Relaxed structures: BiNiO3

In BiNiO3, every Ni atom was replaced by V, Cr, Mn or Fe. Each began in the structure of BiNiO3, and the atoms and the lattice relaxed within its symmetry.

BiMnO3 (P4mm), spin-polarized, unstable to distortion according to a learned potential, relaxed in PBE (Quantum ESPRESSO):
{"group": "P4mm", "cell": {"a": 3.894, "c": 4.151}, "sites": [["Bi", "1a", 0, 0, 0.0354], ["Mn", "1b", 0.5, 0.5, 0.6293], ["O", "1b", 0.5, 0.5, 0.1645], ["O", "2c", 0, 0.5, 0.6997]]}

BiFeO3 (P4mm), spin-polarized, not the ground state, unstable to distortion according to a learned potential, relaxed in PBE (Quantum ESPRESSO):
{"group": "P4mm", "cell": {"a": 3.754, "c": 4.956}, "sites": [["Bi", "1a", 0, 0, 0.9981], ["Fe", "1b", 0.5, 0.5, 0.5694], ["O", "1b", 0.5, 0.5, 0.2041], ["O", "2c", 0, 0.5, 0.7284]]}

BiVO3 (P4mm), held on the lattice of BiNiO3, spin-polarized, relaxed in PBE (Quantum ESPRESSO):
{"group": "P4mm", "cell": {"a": 3.774, "c": 4.141}, "sites": [["Bi", "1a", 0, 0, 0.0497], ["O", "1b", 0.5, 0.5, 0.1607], ["O", "2c", 0, 0.5, 0.7095], ["V", "1b", 0.5, 0.5, 0.5992]]}
